Relaxed structures: CaMnCl4

In CaMnCl4, every Ca atom was replaced by Mg or Sr. Each began in the structure of CaMnCl4, and the atoms and the lattice relaxed within its symmetry.

CaMnCl4 (P2/m), spin-polarized, relaxed in rev-vdW-DF2 (VASP):
{"group": "P2/m", "cell": {"a": 5.791, "b": 3.848, "c": 6.679, "beta": 90.31}, "sites": [["Ca", "1a", 0, 0, 0], ["Cl", "2m", 0.2383, 0, 0.3525], ["Cl", "2n", 0.2491, 0.5, 0.814], ["Mn", "1f", 0, 0.5, 0.5]]}

CaMnCl4 (P2/m), spin-polarized, relaxed in LDA (SIESTA):
{"group": "P2/m", "cell": {"a": 5.55, "b": 3.756, "c": 6.52, "beta": 90.17}, "sites": [["Ca", "1a", 0, 0, 0], ["Cl", "2m", 0.2463, 0, 0.3537], ["Cl", "2n", 0.2585, 0.5, 0.8117], ["Mn", "1f", 0, 0.5, 0.5]]}

MgMnCl4 (P2/m), spin-polarized, relaxed in rev-vdW-DF2 (VASP):
{"group": "P2/m", "cell": {"a": 5.788, "b": 3.644, "c": 6.308, "beta": 90.02}, "sites": [["Cl", "2m", 0.24, 0, 0.6689], ["Cl", "2n", 0.2382, 0.5, 0.1643], ["Mg", "1a", 0, 0, 0], ["Mn", "1f", 0, 0.5, 0.5]]}

MgMnCl4 (P2/m), spin-polarized, relaxed in LDA (SIESTA):
{"group": "P2/m", "cell": {"a": 5.602, "b": 3.572, "c": 6.182, "beta": 90.02}, "sites": [["Cl", "2m", 0.2473, 0, 0.6661], ["Cl", "2n", 0.2469, 0.5, 0.1671], ["Mg", "1a", 0, 0, 0], ["Mn", "1f", 0, 0.5, 0.5]]}

SrMnCl4 (P2/m), spin-polarized, relaxed in rev-vdW-DF2 (VASP):
{"group": "P2/m", "cell": {"a": 5.763, "b": 3.97, "c": 7.0, "beta": 91.69}, "sites": [["Cl", "2m", 0.2356, 0, 0.3664], ["Cl", "2n", 0.2563, 0.5, 0.8012], ["Mn", "1f", 0, 0.5, 0.5], ["Sr", "1a", 0, 0, 0]]}

SrMnCl4 (P2/m), spin-polarized, relaxed in LDA (SIESTA):
{"group": "P2/m", "cell": {"a": 5.49, "b": 3.874, "c": 6.867, "beta": 91.67}, "sites": [["Cl", "2m", 0.243, 0, 0.3681], ["Cl", "2n", 0.2676, 0.5, 0.7985], ["Mn", "1f", 0, 0.5, 0.5], ["Sr", "1a", 0, 0, 0]]}

SrMnCl4 (P2/m), held on the lattice of CaMnCl4, spin-polarized, relaxed in r2SCAN+rVV10 (VASP):
{"group": "P2/m", "cell": {"a": 5.792, "b": 3.851, "c": 6.698, "beta": 90.39}, "sites": [["Cl", "2m", 0.2436, 0, 0.3637], ["Cl", "2n", 0.267, 0.5, 0.7987], ["Mn", "1f", 0, 0.5, 0.5], ["Sr", "1a", 0, 0, 0]]}

SrMnCl4 (P2/m), held on the lattice of CaMnCl4, spin-polarized, relaxed in rev-vdW-DF2 (VASP):
{"group": "P2/m", "cell": {"a": 5.791, "b": 3.848, "c": 6.679, "beta": 90.31}, "sites": [["Cl", "2m", 0.2441, 0, 0.3643], ["Cl", "2n", 0.2683, 0.5, 0.7985], ["Mn", "1f", 0, 0.5, 0.5], ["Sr", "1a", 0, 0, 0]]}

SrMnCl4 (P2/m), held on the lattice of CaMnCl4, spin-polarized, relaxed in LDA (SIESTA):
{"group": "P2/m", "cell": {"a": 5.551, "b": 3.756, "c": 6.522, "beta": 90.18}, "sites": [["Cl", "2m", 0.2517, 0, 0.366], ["Cl", "2n", 0.2788, 0.5, 0.7957], ["Mn", "1f", 0, 0.5, 0.5], ["Sr", "1a", 0, 0, 0]]}
